Magnetic moments of KNa5NiO4 (Cc)

The starting structure is that of Na6NiO4 (Cc), with the Na on one of its sites replaced by K.

VASP relaxed the atoms and the lattice in PBE+U, with PBE PAW potentials (O, Na_pv, K_sv, Ni_pv), a 520 eV cutoff, Gaussian smearing of 0.05 eV, U = 6.2 eV on Ni d and 4×4×4 k-points along the computed cell's own vectors. r2SCAN was run once at that geometry, with no U, from the same starting spins. The spins are collinear and spin–orbit coupling is left out, so no moment has an orbital part. An atom's moment is the part within a sphere round it, so the atoms' moments needn't add up to the cell's. In a test, such moments on V to Ni lay typically 0.2 to 0.4 μB from measured ordered moments. In a test, a search of spin orders like the one below ended with antiparallel spins for three in four known antiferromagnets, and with parallel ones for seven in eight ferromagnets.

Computing times, on virtual CPUs of a shared Intel Xeon server
Method | k-points | Work | Runs | Total CPU time
PBE+U (VASP) | 4×4×4 | 1 cell of 22 atoms, relaxed | 6 | 9.3 h
r2SCAN (VASP) | 4×4×4 | 1 cell of 22 atoms, fixed geometry | 1 | 1.9 h
A total includes any relaxation, mostly from another method's geometry, and further runs for band edges, spin states, other properties or references, whose cells and meshes can differ.

The PBE+U formation energy is against the pure elements, each relaxed by the same method but with no U on Ni. It includes the fitted corrections of Wang et al. (2021) that the Materials Project uses: −0.687 eV for each O and −2.541 eV for each Ni. In a test on known compounds, such values lay typically 0.05 eV per atom from measured enthalpies, and over 0.18 in one case of ten. It doesn't show whether the crystal is stable against other compounds.

Property | Method and value
Net spin moment of the 22-atom cell | PBE+U gives 4.00 μB, r2SCAN gives 4.00 μB
Formation energy | PBE+U gives −1.339 eV/atom
Volume | PBE+U gives 14.53 Å³ per atom

In PBE+U the state given has parallel spins, and a gap at the computed k-points. Its spins started with sizes of 3 μB on Ni. The crystal was first relaxed from a start with parallel spins, and one other pattern of signs was then tried at that geometry. The first state is the one given. The other had antiparallel spins that cancel, and lay within 1 meV per atom of Ni of it, above or below. So small a difference leaves the true order open. The relaxation kept the symmetry of the atoms and their starting spins. Any distortions of under 0.02 Å were then averaged out.

The crystal is monoclinic (Cc). Its 22-atom cell in JSON:
{"lattice_angstrom": [[3.9087, -6.7139, 0.0652], [3.9087, 6.7139, 0.0652], [0.0938, 0.0, 6.0936]], "species": ["O", "O", "O", "O", "O", "O", "O", "O", "Na", "Na", "Na", "Na", "Na", "Na", "Na", "Na", "Na", "Na", "K", "K", "Ni", "Ni"], "fractional": [[0.1722, 0.3791, 0.3385], [0.6157, 0.8326, 0.3435], [0.3192, 0.6593, 0.919], [0.1973, 0.8229, 0.3615], [0.8229, 0.1973, 0.8615], [0.3791, 0.1722, 0.8385], [0.6593, 0.3192, 0.419], [0.8326, 0.6157, 0.8435], [0.1387, 0.2778, 0.9715], [0.7238, 0.8727, 0.9708], [0.0744, 0.5396, 0.645], [0.4505, 0.9265, 0.6344], [0.8528, 0.1466, 0.4693], [0.1466, 0.8528, 0.9693], [0.5396, 0.0744, 0.145], [0.9265, 0.4505, 0.1344], [0.2778, 0.1387, 0.4715], [0.8727, 0.7238, 0.4708], [0.4678, 0.535, 0.629], [0.535, 0.4678, 0.129], [0.3229, 0.6734, 0.2413], [0.6734, 0.3229, 0.7413]]}

Spin moments in μB, in the same order of atoms:
PBE+U: 0.04 0.04 0.05 0.05 0.05 0.04 0.05 0.04 0.00 0.00 0.00 0.00 0.00 0.00 0.00 0.00 0.00 0.00 0.00 0.00 1.72 1.72
r2SCAN: 0.08 0.08 0.10 0.09 0.09 0.08 0.10 0.08 0.00 0.00 0.00 0.00 0.00 0.00 0.00 0.00 0.00 0.00 0.00 0.00 1.54 1.54